Relaxed structures: Sr3TaGa2O9

In Sr3TaGa2O9, one Ga atom in 4 was replaced by Si or Ge. All runs used one cell of 30 atoms, in which the atoms and the lattice relaxed.

Sr3TaGa2O9 (P-3m1), relaxed in r2SCAN:
{"group": "P-3m1", "cell": {"a": 5.55, "c": 6.855}, "sites": [["Ga", "2d", "1/3", "2/3", 0.8353], ["O", "3e", 0, 0.5, 0], ["O", "6i", 0.167, 0.3339, 0.6667], ["Sr", "1a", 0, 0, 0], ["Sr", "2d", "1/3", "2/3", 0.3184], ["Ta", "1b", 0, 0, 0.5]]}

Sr3TaGa2O9 (P-3m1), relaxed in PBEsol:
{"group": "P-3m1", "cell": {"a": 5.539, "c": 6.845}, "sites": [["Ga", "2d", "1/3", "2/3", 0.165], ["O", "3e", 0, 0.5, 0], ["O", "6i", 0.167, 0.3339, 0.3331], ["Sr", "1a", 0, 0, 0], ["Sr", "2d", "1/3", "2/3", 0.6833], ["Ta", "1b", 0, 0, 0.5]]}

Sr3TaGa2O9 (P-3m1), relaxed in r2SCAN+SOC:
{"group": "P-3m1", "cell": {"a": 5.549, "c": 6.854}, "sites": [["Ga", "2d", "1/3", "2/3", 0.8353], ["O", "3e", 0, 0.5, 0], ["O", "6i", 0.1669, 0.3339, 0.6667], ["Sr", "1a", 0, 0, 0], ["Sr", "2d", "1/3", "2/3", 0.3184], ["Ta", "1b", 0, 0, 0.5]]}

Sr3TaGa2O9 (P-3m1), relaxed in HSE06:
{"group": "P-3m1", "cell": {"a": 5.543, "c": 6.864}, "sites": [["Ga", "2d", "1/3", "2/3", 0.8336], ["O", "3e", 0, 0.5, 0], ["O", "6i", 0.1666, 0.3332, 0.6664], ["Sr", "1a", 0, 0, 0], ["Sr", "2d", "1/3", "2/3", 0.3184], ["Ta", "1b", 0, 0, 0.5]]}

Si substituting for Ga in Sr3TaGa2O9 (P-3m1), 1 in 4, relaxed in r2SCAN:
30
Lattice="5.4895 0 0 -2.7447 4.754 0 0 0 13.5581" pbc="T T T"
O -1.371 2.378 0.027
O 1.371 2.378 0.027
O 0 4.752 0.027
Ga 2.745 1.585 1.128
Sr 0 3.169 2.163
O 1.375 0.794 2.345
O 4.115 0.794 2.345
O 2.745 3.167 2.345
Ta 0 0 3.45
Sr 2.745 1.585 4.608
O 0 1.669 4.609
O -1.3 3.92 4.609
O 1.3 3.92 4.609
Si 0 3.169 5.696
O -1.294 2.422 6.679
O 1.294 2.422 6.679
O 0 4.663 6.679
Sr 0 0 6.8
Ga 2.745 1.585 7.822
Sr 0 3.169 8.932
O 1.377 0.795 8.96
O 4.112 0.795 8.96
O 2.745 3.164 8.96
Ta 0 0 10.136
O 0 1.592 11.271
O -1.366 3.958 11.271
O 1.366 3.958 11.271
Sr 2.745 1.585 11.4
Ga 0 3.169 12.451
Sr 0 0 13.553

Si substituting for Ga in Sr3TaGa2O9 (P-3m1), 1 in 4, relaxed in PBEsol:
30
Lattice="5.4777 0 0 -2.7388 4.7438 0 0 0 13.538" pbc="T T T"
O -1.368 2.373 0.028
O 1.368 2.373 0.028
O 0 4.742 0.028
Ga 2.739 1.581 1.132
Sr 0 3.163 2.148
O 1.373 0.793 2.343
O 4.105 0.793 2.343
O 2.739 3.158 2.343
Ta 0 0 3.451
Sr 2.739 1.581 4.604
O 0 1.664 4.604
O -1.298 3.912 4.604
O 1.298 3.912 4.604
Si 0 3.163 5.684
O -1.293 2.416 6.67
O 1.293 2.416 6.67
O 0 4.656 6.67
Sr 0 0 6.794
Ga 2.739 1.581 7.806
O 1.374 0.793 8.945
O 4.104 0.793 8.945
Sr 0 3.163 8.913
O 2.739 3.158 8.945
Ta 0 0 10.118
O 0 1.589 11.254
O -1.363 3.949 11.254
O 1.363 3.949 11.254
Sr 2.739 1.581 11.394
Ga 0 3.163 12.429
Sr 0 0 13.532

Si substituting for Ga in Sr3TaGa2O9 (P-3m1), 1 in 4, relaxed in r2SCAN+SOC:
30
Lattice="5.4888 0 0 -2.7444 4.7535 0 0 0 13.556" pbc="T T T"
O -1.371 2.378 0.027
O 1.371 2.378 0.027
O 0 4.752 0.027
Ga 2.744 1.584 1.127
Sr 0 3.169 2.163
O 1.374 0.793 2.344
O 4.115 0.793 2.344
O 2.744 3.167 2.344
Ta 0 0 3.45
Sr 2.744 1.584 4.608
O 0 1.668 4.608
O -1.3 3.919 4.608
O 1.3 3.919 4.608
Si 0 3.169 5.695
O -1.293 2.422 6.678
O 1.293 2.422 6.678
O 0 4.663 6.678
Sr 0 0 6.799
Ga 2.744 1.584 7.822
Sr 0 3.169 8.931
O 1.377 0.795 8.959
O 4.112 0.795 8.959
O 2.744 3.164 8.959
Ta 0 0 10.134
O 0 1.591 11.269
O -1.366 3.958 11.269
O 1.366 3.958 11.269
Sr 2.744 1.584 11.398
Ga 0 3.169 12.449
Sr 0 0 13.551

Si substituting for Ga in Sr3TaGa2O9 (P-3m1), 1 in 4, relaxed in HSE06:
30
Lattice="5.484 0 0 -2.742 4.7493 0 0 0 13.5573" pbc="T T T"
O -1.369 2.376 0.029
O 1.369 2.376 0.029
O 0 4.747 0.029
Ga 2.742 1.583 1.139
Sr 0 3.166 2.168
O 1.371 0.791 2.349
O 4.113 0.791 2.349
O 2.742 3.167 2.349
Ta 0 0 3.454
Sr 2.742 1.583 4.623
O 0 1.665 4.609
O -1.3 3.917 4.609
O 1.3 3.917 4.609
Si 0 3.166 5.696
O -1.291 2.421 6.675
O 1.291 2.421 6.675
O 0 4.657 6.675
Sr 0 0 6.799
Ga 2.742 1.583 7.824
Sr 0 3.166 8.913
O 1.373 0.793 8.96
O 4.111 0.793 8.96
O 2.742 3.163 8.96
Ta 0 0 10.132
O 0 1.587 11.268
O -1.368 3.956 11.268
O 1.368 3.956 11.268
Sr 2.742 1.583 11.396
Ga 0 3.166 12.439
Sr 0 0 13.551

Ge substituting for Ga in Sr3TaGa2O9 (P-3m1), 1 in 4, relaxed in r2SCAN:
30
Lattice="5.5283 0 0 -2.7642 4.7877 0 0 0 13.6332" pbc="T T T"
O -1.38 2.395 0.015
O 1.38 2.395 0.015
O 0 4.786 0.015
Ga 2.764 1.596 1.118
Sr 0 3.192 2.15
O 1.384 0.799 2.317
O 4.144 0.799 2.317
O 2.764 3.189 2.317
Ta 0 0 3.415
O 0 1.635 4.589
Sr 2.764 1.596 4.644
O -1.349 3.97 4.589
O 1.349 3.97 4.589
Ge 0 3.192 5.728
Sr 0 0 6.84
O -1.352 2.411 6.767
O 1.352 2.411 6.767
O 0 4.752 6.767
Ga 2.764 1.596 7.914
Sr 0 3.192 9.003
O 1.385 0.8 9.05
O 4.143 0.8 9.05
O 2.764 3.188 9.05
Ta 0 0 10.207
O 0 1.6 11.347
O -1.379 3.988 11.347
O 1.379 3.988 11.347
Sr 2.764 1.596 11.462
Ga 0 3.192 12.514
Sr 0 0 13.613

Ge substituting for Ga in Sr3TaGa2O9 (P-3m1), 1 in 4, relaxed in PBEsol:
30
Lattice="5.5188 0 0 -2.7594 4.7794 0 0 0 13.6139" pbc="T T T"
O -1.378 2.391 0.014
O 1.378 2.391 0.014
O 0 4.777 0.014
Ga 2.759 1.593 1.119
Sr 0 3.186 2.131
O 1.383 0.799 2.313
O 4.136 0.799 2.313
O 2.759 3.182 2.313
Ta 0 0 3.411
O 0 1.629 4.582
Sr 2.759 1.593 4.644
O -1.349 3.965 4.582
O 1.349 3.965 4.582
Ge 0 3.186 5.717
Sr 0 0 6.834
O -1.353 2.405 6.759
O 1.353 2.405 6.759
O 0 4.748 6.759
Ga 2.759 1.593 7.907
O 1.382 0.798 9.036
O 4.137 0.798 9.036
Sr 0 3.186 8.987
O 2.759 3.184 9.036
Ta 0 0 10.193
O 0 1.597 11.331
O -1.376 3.981 11.331
O 1.376 3.981 11.331
Sr 2.759 1.593 11.46
Ga 0 3.186 12.494
Sr 0 0 13.591

Ge substituting for Ga in Sr3TaGa2O9 (P-3m1), 1 in 4, relaxed in r2SCAN+SOC:
30
Lattice="5.5275 0 0 -2.7638 4.787 0 0 0 13.6311" pbc="T T T"
O -1.38 2.394 0.015
O 1.38 2.394 0.015
O 0 4.785 0.015
Ga 2.764 1.596 1.118
Sr 0 3.191 2.15
O 1.384 0.799 2.317
O 4.144 0.799 2.317
O 2.764 3.189 2.317
Ta 0 0 3.414
O 0 1.634 4.588
Sr 2.764 1.596 4.643
O -1.349 3.97 4.588
O 1.349 3.97 4.588
Ge 0 3.191 5.727
Sr 0 0 6.838
O -1.351 2.411 6.766
O 1.351 2.411 6.766
O 0 4.752 6.766
Ga 2.764 1.596 7.913
O 1.385 0.8 9.049
O 4.143 0.8 9.049
Sr 0 3.191 9.002
O 2.764 3.188 9.049
Ta 0 0 10.206
O 0 1.599 11.345
O -1.379 3.987 11.345
O 1.379 3.987 11.345
Sr 2.764 1.596 11.46
Ga 0 3.191 12.512
Sr 0 0 13.611

Ge substituting for Ga in Sr3TaGa2O9 (P-3m1), 1 in 4, relaxed in HSE06:
30
Lattice="5.5229 0 0 -2.7614 4.7829 0 0 0 13.6348" pbc="T T T"
O -1.379 2.392 0.016
O 1.379 2.392 0.016
O 0 4.781 0.016
Ga 2.761 1.594 1.132
Sr 0 3.189 2.156
O 1.38 0.797 2.321
O 4.143 0.797 2.321
O 2.761 3.19 2.321
Ta 0 0 3.42
O 0 1.631 4.589
O -1.349 3.967 4.589
O 1.349 3.967 4.589
Sr 2.761 1.594 4.661
Ge 0 3.189 5.728
Sr 0 0 6.84
O -1.349 2.41 6.765
O 1.349 2.41 6.765
O 0 4.746 6.765
Ga 2.761 1.594 7.914
Sr 0 3.189 8.987
O 1.381 0.798 9.053
O 4.141 0.798 9.053
O 2.761 3.188 9.053
Ta 0 0 10.205
O 0 1.595 11.347
O -1.381 3.986 11.347
O 1.381 3.986 11.347
Sr 2.761 1.594 11.458
Ga 0 3.189 12.504
Sr 0 0 13.614
